Trigonal Mg4RhNiAuAg from first principles

Mg4RhNiAuAg was built from Mg4RhAu2Ag (R-3m) by making a 2 + 2 superlattice of Au and Ni (0001) planes ({111} on the underlying cubic axes).

How was it computed?
VASP relaxed the cell in r2SCAN, with PBE PAW potentials (Mg, Ni, Rh_pv, Ag, Au), a 450 eV cutoff, Gaussian smearing of 0.1 eV. A copy was also relaxed with the machine-learned potential PET-OMat-S.

Computing times, on virtual CPUs of a shared Intel Xeon server
Method | k-points | One run
r2SCAN (VASP) | 8×8×8 | 4.7 min on 16 CPUs
PET-OMat-S | n/a | under 1 s on 1 CPU
One run is the wall time to compute the 16-atom cell from scratch, at fixed geometry with those k-points, plus any analysis of its bands, orbitals and charges, which differs between methods.

The properties listed below are for a state with no moment on Ni. The density of states is a broadened average over interpolated bands, and can be 20% or more from the value at the Fermi level itself.

What does the calculation predict?
Property | r2SCAN | PET-OMat-S
Formation energy (eV/atom) | −0.349 | −0.358
Volume per atom (Å³) | 15.87 | 16.38
Bulk modulus (GPa) | n/a | 85
Density of states within 0.4 eV of E_F (states/eV per atom) | 0.41 | n/a

It has no band gap in r2SCAN.

What is known of its stability?
At 0 K, PET-OMat-S finds no imaginary vibration in a supercell of 64 atoms.

Where are the atoms?
data_Mg4RhNiAuAg
_symmetry_space_group_name_H-M 'R-3m'
_symmetry_Int_Tables_number 166
_cell_length_a 4.463
_cell_length_b 4.463
_cell_length_c 44.17
_cell_angle_alpha 90
_cell_angle_beta 90
_cell_angle_gamma 120
loop_
_atom_site_label
_atom_site_fract_x
_atom_site_fract_y
_atom_site_fract_z
Mg1 0 0 0.063
Mg2 0 0 0.4412
Mg3 0 0 0.3133
Mg4 0 0 0.1848
Rh1 0 0 0
Rh2 0 0 0.5
Ag1 0 0 0.2465
Ni1 0 0 0.1255
Au1 0 0 0.375